Relaxed structures: Cs2Nb2I3Br3

Biaxial strain was applied to Cs2Nb2I3Br3 in the (001) plane. Positive strain is tensile. Indices refer to the conventional cell of the ordered crystal (Amm2). The atoms and the rest of the lattice relaxed, so that the only stress is the imposed one.

Cs2Nb2I3Br3 (Amm2), -1% biaxial strain in the (001) plane, relaxed in LDA:
{"group": "Amm2", "cell": {"a": 5.693, "b": 7.907, "c": 14.228}, "sites": [["Br", "2a", 0, 0, 0.8415], ["Br", "4e", 0.5, 0.2438, 0.4055], ["Cs", "2a", 0, 0, 0.3421], ["Cs", "2b", 0.5, 0, 0.6905], ["I", "2b", 0.5, 0, 0.1759], ["I", "4d", 0, 0.2394, 0.5749], ["Nb", "4c", 0.291, 0, 0.9946]]}

Cs2Nb2I3Br3 (Amm2), -0.5% biaxial strain in the (001) plane, relaxed in LDA:
{"group": "Amm2", "cell": {"a": 5.722, "b": 7.947, "c": 14.158}, "sites": [["Br", "2a", 0, 0, 0.8413], ["Br", "4e", 0.5, 0.2449, 0.4054], ["Cs", "2a", 0, 0, 0.3423], ["Cs", "2b", 0.5, 0, 0.6893], ["I", "2b", 0.5, 0, 0.1766], ["I", "4d", 0, 0.241, 0.5752], ["Nb", "4c", 0.2919, 0, 0.9947]]}

Cs2Nb2I3Br3 (Amm2), +0.5% biaxial strain in the (001) plane, relaxed in LDA:
{"group": "Amm2", "cell": {"a": 5.779, "b": 8.027, "c": 14.015}, "sites": [["Br", "2a", 0, 0, 0.841], ["Br", "4e", 0.5, 0.247, 0.4052], ["Cs", "2a", 0, 0, 0.3425], ["Cs", "2b", 0.5, 0, 0.6871], ["I", "2b", 0.5, 0, 0.1779], ["I", "4d", 0, 0.2441, 0.5758], ["Nb", "4c", 0.2936, 0, 0.9948]]}

Cs2Nb2I3Br3 (Amm2), +1% biaxial strain in the (001) plane, relaxed in LDA:
{"group": "Amm2", "cell": {"a": 5.808, "b": 8.067, "c": 13.946}, "sites": [["Br", "2a", 0, 0, 0.8408], ["Br", "4e", 0.5, 0.2481, 0.405], ["Cs", "2a", 0, 0, 0.3427], ["Cs", "2b", 0.5, 0, 0.6859], ["I", "2b", 0.5, 0, 0.1786], ["I", "4d", 0, 0.2458, 0.5761], ["Nb", "4c", 0.2945, 0, 0.9948]]}

Cs2Nb2I3Br3 (Amm2), +1% biaxial strain in the (001) plane, other dimensions held, relaxed in LDA:
{"group": "Amm2", "cell": {"a": 5.808, "b": 8.067, "c": 14.083}, "sites": [["Br", "2a", 0, 0, 0.8421], ["Br", "4e", 0.5, 0.2484, 0.4052], ["Cs", "2a", 0, 0, 0.3427], ["Cs", "2b", 0.5, 0, 0.6877], ["I", "2b", 0.5, 0, 0.1773], ["I", "4d", 0, 0.2455, 0.5751], ["Nb", "4c", 0.2946, 0, 0.9948]]}
